Ca3Nb2O8 (R-3m)

Ca3Nb2O8 was derived from Ba3Nb2O8 (R-3m) by replacing Ba by Ca.

Our DFT code relaxed the cell in HSE06, with our DFT code's soft PAW datasets, plane waves to 420 eV, Gaussian smearing of 0.02 eV. A copy was also relaxed with r2SCAN (our DFT code) and the machine-learned potential MACE-MPA-0.

Computing times, on virtual CPUs of a shared Intel Xeon server
Method | k-points | One run
HSE06 (our DFT code) | 5×5×5 | 52 s on 4 CPUs
r2SCAN (our DFT code) | 5×5×5 | 42 s on 1 CPU
r2SCAN+rVV10 (our DFT code) | 5×5×5 | 36 s on 1 CPU
DD-RSH-CAM (our DFT code) | 3×3×3 | 2.1 min on 1 CPU
G0W0@HSE06 (VASP) | 3×3×3 | not given
evGW0@r2SCAN (VASP) | 3×3×3 | not given
G0W0+BSE (VASP) | 4×4×4 | not given
MACE-MPA-0 | n/a | under 1 s on 1 CPU
One run is the wall time to compute the 13-atom cell from scratch, at fixed geometry with those k-points, plus any analysis of its bands, orbitals and charges, which differs between methods. One run of DD-RSH-CAM (our DFT code) leaves out the run for its permittivity. The time of a method with +BSE in its name includes its semilocal bands and screening, but not the run whose gap it borrows.

A machine-learned potential finds that this structure, once disturbed, distorts and gains at least 44 meV per atom.

The crystal is trigonal (R-3m). Its primitive cell in POSCAR format:
Ca3Nb2O8
1.0
-2.9606 5.1279 0
2.9606 5.1279 0
-2.9606 -1.7093 -6.2082
O Nb Ca
8 2 3
Direct
0.3038 0.3924 0.0886
0.6962 0.6076 0.9114
0.2259 0.0335 0.293
0.7741 0.9665 0.707
0.7406 0.0335 0.293
0.2594 0.9665 0.707
0.7406 0.5189 0.293
0.2594 0.4811 0.707
0.4004 0.1993 0.7989
0.5996 0.8007 0.2011
0 0 0
0.185 0.63 0.4451
0.815 0.37 0.5549

Band gap (eV): HSE06 gives 5.78, r2SCAN gives 4.85
Formation energy (eV/atom): HSE06 gives −2.944, r2SCAN gives −3.108, MACE-MPA-0 gives −2.975
Volume per atom (Å³): HSE06 gives 14.50, r2SCAN gives 14.42, MACE-MPA-0 gives 15.16
Harmonic-mean electron mass (m_e): r2SCAN gives 0.477

In HSE06 the gap is nearly direct. The self-consistent evGW0@r2SCAN in the program VASP gives a band gap of 6.04 eV. The hybrid DD-RSH-CAM in our DFT code disagrees on the band gap, giving 7.40 eV. Excitons were added by the Bethe-Salpeter equation (G0W0+BSE, in VASP), on PBEsol bands moved rigidly to the gap of G0W0@HSE06. In tests, such excitons' binding energies lay up to 35% above those of published calculations. The ions are held still. In a polar crystal their screening weakens the real binding, at times severalfold if it is well under 1 eV. The equation's k-mesh and limited bands can put its refractive index 5% off, or 10% near the absorption edge. Too narrow a borrowed gap puts the excitons too low by as much, and an index too high. In G0W0+BSE, the lowest direct exciton's binding energy is 0.81 eV, the lowest bright exciton's energy is 5.54 eV and the mean refractive index at 589 nm is 1.95. The binding energy counts from the smallest direct gap, and that exciton is dark or weak.

At 0 K, HSE06 finds it unstable, with imaginary vibration at the zone centre (down to 69i cm⁻¹).